Relaxed structures: VCo3Ga2

Films of VCo3Ga2 with (110) faces were cut to different thicknesses. Each has the bulk's composition, and bare surfaces. The in-plane lattice was held at the bulk's, and all atoms relaxed.

VCo3Ga2 (P4/mmm), relaxed in PBEsol:
{"group": "P4/mmm", "cell": {"a": 2.696, "c": 9.417}, "sites": [["Co", "1d", 0.5, 0.5, 0.5], ["Co", "2h", 0.5, 0.5, 0.1702], ["Ga", "2g", 0, 0, 0.3358], ["V", "1a", 0, 0, 0]]}

The (110) surface of VCo3Ga2 (P4/mmm), 3.8 Å film, spin-polarized, relaxed in r2SCAN (doubtful):
12
Lattice="9.3956 0 0 0 3.8311 0 0 0 14.9066" pbc="T T F"
Ga 2.959 1.916 6.3
Ga 6.437 1.916 6.3
V 0 1.916 6.377
Co 1.386 0 6.595
Co 4.698 0 6.619
Co 8.009 0 6.595
Co 1.386 1.916 8.312
Co 4.698 1.916 8.288
Co 8.009 1.916 8.312
V 0 0 8.53
Ga 2.959 0 8.607
Ga 6.437 0 8.607

The (110) surface of VCo3Ga2 (P4/mmm), 3.8 Å film, spin-polarized, relaxed in PBEsol:
12
Lattice="9.4171 0 0 0 3.8131 0 0 0 14.9066" pbc="T T F"
V 0 1.907 6.392
Ga 2.95 1.907 6.365
Ga 6.468 1.907 6.365
Co 1.328 0 6.619
Co 8.089 0 6.619
Co 4.709 0 6.746
Co 4.709 1.907 8.161
Co 1.328 1.907 8.288
Co 8.089 1.907 8.288
V 0 0 8.514
Ga 2.95 0 8.542
Ga 6.468 0 8.542

The (110) surface of VCo3Ga2 (P4/mmm), 5.7 Å film, spin-polarized, relaxed in r2SCAN (doubtful):
18
Lattice="9.3956 0 0 0 3.8311 0 0 0 16.8131" pbc="T T F"
V 0 1.916 6.284
Ga 2.966 1.916 6.261
Ga 6.429 1.916 6.261
Co 1.45 0 6.517
Co 7.946 0 6.517
Co 4.698 0 6.576
V 0 0 8.407
Ga 2.989 0 8.407
Ga 6.407 0 8.407
Co 1.391 1.916 8.407
Co 4.698 1.916 8.407
Co 8.005 1.916 8.407
Co 4.698 0 10.237
Co 1.45 0 10.296
Co 7.946 0 10.296
V 0 1.916 10.529
Ga 2.966 1.916 10.552
Ga 6.429 1.916 10.552

The (110) surface of VCo3Ga2 (P4/mmm), 5.7 Å film, spin-polarized, relaxed in PBEsol:
18
Lattice="9.4171 0 0 0 3.8131 0 0 0 16.8131" pbc="T T F"
V 0 1.907 6.32
Ga 3.004 1.907 6.344
Ga 6.413 1.907 6.344
Co 1.4 0 6.592
Co 8.017 0 6.592
Co 4.709 0 6.659
V 0 0 8.407
Ga 3.036 0 8.407
Ga 6.381 0 8.407
Co 1.316 1.907 8.407
Co 4.709 1.907 8.407
Co 8.101 1.907 8.407
Co 1.4 0 10.221
Co 4.709 0 10.154
Co 8.017 0 10.221
V 0 1.907 10.493
Ga 3.004 1.907 10.47
Ga 6.413 1.907 10.47

The (110) surface of VCo3Ga2 (P4/mmm), 7.6 Å film, relaxed in r2SCAN:
24
Lattice="9.3956 0 0 0 3.8311 0 0 0 18.7197" pbc="T T F"
V 0 1.916 6.284
Ga 3.031 1.916 6.3
Ga 6.365 1.916 6.3
Co 1.424 0 6.581
Co 4.698 0 6.575
Co 7.972 0 6.581
V 0 0 8.336
Ga 3.101 0 8.398
Ga 6.295 0 8.398
Co 1.384 1.916 8.386
Co 4.698 1.916 8.391
Co 8.011 1.916 8.386
Co 1.384 0 10.334
Co 4.698 0 10.329
Co 8.011 0 10.334
Ga 3.101 1.916 10.321
Ga 6.295 1.916 10.321
V 0 1.916 10.383
Co 1.424 1.916 12.139
Co 4.698 1.916 12.144
Co 7.972 1.916 12.139
V 0 0 12.436
Ga 3.031 0 12.419
Ga 6.365 0 12.419

The (110) surface of VCo3Ga2 (P4/mmm), 7.6 Å film, relaxed in PBEsol:
24
Lattice="9.4171 0 0 0 3.8131 0 0 0 18.7197" pbc="T T F"
V 0 1.907 6.32
Ga 3.051 1.907 6.305
Ga 6.366 1.907 6.305
Co 1.439 0 6.599
Co 4.709 0 6.611
Co 7.978 0 6.599
V 0 0 8.342
Ga 3.101 0 8.406
Ga 6.316 0 8.406
Co 1.39 1.907 8.386
Co 4.709 1.907 8.399
Co 8.027 1.907 8.386
Co 1.39 0 10.333
Co 4.709 0 10.321
Co 8.027 0 10.333
Ga 3.101 1.907 10.313
Ga 6.316 1.907 10.313
V 0 1.907 10.378
Co 1.439 1.907 12.121
Co 4.709 1.907 12.109
Co 7.978 1.907 12.121
V 0 0 12.4
Ga 3.051 0 12.415
Ga 6.366 0 12.415
